Relaxed structures: CaMgS2

In CaMgS2, one Mg atom in 7 was replaced by Cu, Ga or In. All runs used one cell of 28 atoms, in which the atoms and the lattice relaxed.

Cu substituting for Mg in CaMgS2 (R-3m), 1 in 7, spin-polarized, relaxed in PBEsol (VASP):
{"group": "R-3", "cell": {"a": 10.102, "c": 18.601}, "sites": [["Ca", "3b", 0, 0, 0.5], ["Ca", "18f", 0.0466, 0.2371, 0.1656], ["Cu", "3a", 0, 0, 0], ["Mg", "18f", 0.0483, 0.2389, 0.6665], ["S", "6c", 0, 0, 0.2568], ["S", "18f", 0.0469, 0.2342, 0.9255], ["S", "18f", 0.0491, 0.2389, 0.4101]]}

Ga substituting for Mg in CaMgS2 (R-3m), 1 in 7, spin-polarized, relaxed in PBEsol (VASP):
{"group": "R-3", "cell": {"a": 10.146, "c": 18.747}, "sites": [["Ca", "3a", 0, 0, 0], ["Ca", "18f", 0.0492, 0.8111, 0.666], ["Ga", "3b", 0, 0, 0.5], ["Mg", "18f", 0.0468, 0.8096, 0.1668], ["S", "6c", 0, 0, 0.2435], ["S", "18f", 0.0475, 0.8097, 0.9097], ["S", "18f", 0.0487, 0.808, 0.4233]]}

In substituting for Mg in CaMgS2 (R-3m), 1 in 7, spin-polarized, relaxed in PBEsol (VASP):
{"group": "R-3", "cell": {"a": 10.213, "c": 18.797}, "sites": [["Ca", "3a", 0, 0, 0], ["Ca", "18f", 0.0526, 0.8142, 0.6647], ["In", "3b", 0, 0, 0.5], ["Mg", "18f", 0.0441, 0.8099, 0.1671], ["S", "6c", 0, 0, 0.2446], ["S", "18f", 0.0461, 0.8095, 0.9096], ["S", "18f", 0.0521, 0.8013, 0.4216]]}
